Relaxed structures: Sb2OS2

Sheets with different numbers of (100) layers were taken from layered Sb2OS2, stacked as in the bulk. Each sheet stands free in vacuum, and its atoms and in-plane lattice relaxed.

Sb2OS2 (C2/m), relaxed in r2SCAN+D3(BJ) (VASP):
{"group": "C2/m", "cell": {"a": 10.959, "b": 4.03, "c": 10.108, "beta": 102.35}, "sites": [["O", "4i", 0.2419, 0, 0.4296], ["S", "4i", 0.098, 0, 0.7004], ["S", "4i", 0.1574, 0, 0.085], ["Sb", "4i", 0.1157, 0.5, 0.8824], ["Sb", "4i", 0.1958, 0.5, 0.3665]]}

A sheet of Sb2OS2 (C2/m), 1 layer, relaxed in r2SCAN+D3(BJ) (VASP):
10
Lattice="4.0462 0 0 0 10.1346 0 0 0 16.3968" pbc="T T F"
S 0 6.85 6.629
Sb 2.023 8.654 6.785
S 0 0.468 7.202
Sb 2.023 3.267 7.581
O 0 3.793 8.053
O 2.023 5.146 8.343
Sb 0 5.673 8.816
S 2.023 8.472 9.195
Sb 0 0.285 9.612
S 2.023 2.089 9.767

A sheet of Sb2OS2 (C2/m), 1 layer, relaxed in rev-vdW-DF2 (VASP):
10
Lattice="4.0815 0 0 -0.0001 10.115 0 0 0 16.3968" pbc="T T F"
S 0 6.839 6.573
Sb 2.04 8.646 6.769
S 0 0.495 7.196
Sb 2.041 3.232 7.593
O 0 3.774 8.064
O 2.041 5.148 8.333
Sb 0 5.69 8.804
S 2.041 8.427 9.201
Sb 0 0.276 9.628
S 2.041 2.083 9.824

A sheet of Sb2OS2 (C2/m), 2 layers, relaxed in r2SCAN+D3(BJ) (VASP):
20
Lattice="4.0393 0 0 0 10.117 0 0 0 21.705" pbc="T T F"
S 0 6.819 6.563
Sb 2.02 8.619 6.741
S 0 0.448 7.168
Sb 2.02 3.225 7.557
O 0 3.752 8.04
O 2.02 5.119 8.281
Sb 0 5.647 8.761
S 2.02 8.425 9.16
Sb 0 0.261 9.588
S 2.02 2.062 9.755
S 2.02 5.668 11.95
Sb 0 7.47 12.117
S 2.02 9.423 12.545
Sb 0 2.083 12.944
O 2.02 2.612 13.424
O 0 3.979 13.665
Sb 2.02 4.506 14.148
S 0 7.283 14.537
Sb 2.02 9.228 14.964
S 0 0.912 15.142

A sheet of Sb2OS2 (C2/m), 2 layers, relaxed in rev-vdW-DF2 (VASP):
20
Lattice="4.0697 0 0 0 10.1183 0 0 0 21.705" pbc="T T F"
S 0 6.839 6.529
Sb 2.035 8.639 6.754
S 0 0.485 7.196
Sb 2.035 3.2 7.593
O 0 3.743 8.083
O 2.035 5.141 8.266
Sb 0 5.68 8.766
S 2.035 8.405 9.2
Sb 0 0.261 9.641
S 2.035 2.074 9.845
S 2.035 5.658 11.86
Sb 0 7.47 12.064
S 2.035 9.445 12.505
Sb 0 2.052 12.939
O 2.035 2.59 13.439
O 0 3.989 13.622
Sb 2.035 4.532 14.112
S 0 7.247 14.509
Sb 2.035 9.211 14.951
S 0 0.893 15.176
